Relaxed structures: CdSe

Films of CdSe with (10-10) faces were cut to different thicknesses. Each has the bulk's composition, and bare surfaces. The in-plane lattice was held at the bulk's, and all atoms relaxed.

The (10-10) surface of CdSe (P63mc), 3.8 Å film, relaxed in PBE (GPAW):
4
Lattice="4.3741 0 0 0 7.1419 0 0 0 14.2665" pbc="T T F"
Se 2.187 4.626 6.189
Cd 0 3.402 6.958
Cd 2.187 6.973 7.309
Se 0 1.055 8.078

The (10-10) surface of CdSe (P63mc), 7.6 Å film, relaxed in PBE (GPAW):
8
Lattice="4.3741 0 0 0 7.1419 0 0 0 18.0662" pbc="T T F"
Se 2.187 4.462 6.238
Cd 2.187 6.842 7.176
Cd 0 3.751 7.555
Se 0 1.001 7.883
Se 0 4.572 10.183
Cd 0 0.18 10.511
Cd 2.187 3.271 10.89
Se 2.187 0.891 11.828

The (10-10) surface of CdSe (P63mc), 11.4 Å film, relaxed in PBE (GPAW):
12
Lattice="4.3741 0 0 0 7.1419 0 0 0 21.8658" pbc="T T F"
Se 2.187 4.398 6.268
Cd 2.187 6.794 7.147
Cd 0 3.719 7.609
Se 0 0.966 7.834
Se 0 4.544 10.21
Cd 0 0.094 10.402
Cd 2.187 3.665 11.464
Se 2.187 0.973 11.656
Se 2.187 4.537 14.032
Cd 2.187 0.148 14.257
Cd 0 3.223 14.719
Se 0 0.827 15.598

The (10-10) surface of CdSe (P63mc), 15.2 Å film, relaxed in PBE (GPAW):
16
Lattice="4.3741 0 0 0 7.1419 0 0 0 25.6654" pbc="T T F"
Se 2.187 4.367 6.283
Cd 2.187 6.77 7.139
Cd 0 3.702 7.633
Se 0 0.945 7.819
Se 0 4.515 10.234
Cd 0 0.06 10.377
Cd 2.187 3.651 11.508
Se 2.187 0.962 11.618
Se 2.187 4.533 14.047
Cd 2.187 0.08 14.157
Cd 0 3.631 15.288
Se 0 0.944 15.432
Se 0 4.515 17.846
Cd 0 0.131 18.032
Cd 2.187 3.199 18.527
Se 2.187 0.796 19.382
